Relaxed structures: WMoSTe3

A uniaxial stress strained WMoSTe3 along [11-20]. Positive strain is tensile. Indices refer to the conventional cell of the ordered crystal (P3m1). The atoms and the rest of the lattice relaxed, so that the only stress is the imposed one.

WMoSTe3 (P3m1), -2% uniaxial strain along [11-20], relaxed in rev-vdW-DF2 (VASP):
{"group": "Cm", "cell": {"a": 5.973, "b": 3.367, "c": 13.72, "beta": 90.01}, "sites": [["Mo", "2a", 0.1664, 0.5, 0.7434], ["S", "2a", 0.165, 0.5, 0.3742], ["Te", "2a", 0.1651, 0.5, 0.129], ["Te", "2a", 0.335, 0, 0.6072], ["Te", "2a", 0.3351, 0, 0.879], ["W", "2a", 0.3333, 0, 0.2673]]}

WMoSTe3 (P3m1), -1% uniaxial strain along [11-20], relaxed in rev-vdW-DF2 (VASP):
{"group": "Cm", "cell": {"a": 5.962, "b": 3.401, "c": 13.695, "beta": 90.0}, "sites": [["Mo", "2a", 0.1667, 0.5, 0.7434], ["S", "2a", 0.1657, 0.5, 0.374], ["Te", "2a", 0.1657, 0.5, 0.1291], ["Te", "2a", 0.3343, 0, 0.6073], ["Te", "2a", 0.3344, 0, 0.8789], ["W", "2a", 0.3332, 0, 0.2673]]}

WMoSTe3 (P3m1), +1% uniaxial strain along [11-20], relaxed in rev-vdW-DF2 (VASP):
{"group": "Cm", "cell": {"a": 5.938, "b": 3.47, "c": 13.642, "beta": 90.01}, "sites": [["Mo", "2a", 0.3335, 0, 0.2566], ["S", "2a", 0.3322, 0, 0.6263], ["Te", "2a", 0.1678, 0.5, 0.1214], ["Te", "2a", 0.1678, 0.5, 0.3924], ["Te", "2a", 0.3323, 0, 0.8706], ["W", "2a", 0.1664, 0.5, 0.7327]]}

WMoSTe3 (P3m1), +2% uniaxial strain along [11-20], relaxed in rev-vdW-DF2 (VASP):
{"group": "Cm", "cell": {"a": 5.926, "b": 3.504, "c": 13.616, "beta": 90.02}, "sites": [["Mo", "2a", 0.334, 0, 0.2567], ["S", "2a", 0.3307, 0, 0.6263], ["Te", "2a", 0.1693, 0.5, 0.1216], ["Te", "2a", 0.1694, 0.5, 0.3923], ["Te", "2a", 0.3309, 0, 0.8704], ["W", "2a", 0.1658, 0.5, 0.7326]]}

WMoSTe3 (P3m1), +2% uniaxial strain along [11-20], other dimensions held, relaxed in rev-vdW-DF2 (VASP):
{"group": "Cm", "cell": {"a": 5.95, "b": 3.504, "c": 13.675, "beta": 90.0}, "sites": [["Mo", "2a", 0.3337, 0, 0.2566], ["S", "2a", 0.3313, 0, 0.6271], ["Te", "2a", 0.1687, 0.5, 0.3915], ["Te", "2a", 0.1687, 0.5, 0.1223], ["Te", "2a", 0.3315, 0, 0.8698], ["W", "2a", 0.1661, 0.5, 0.7328]]}
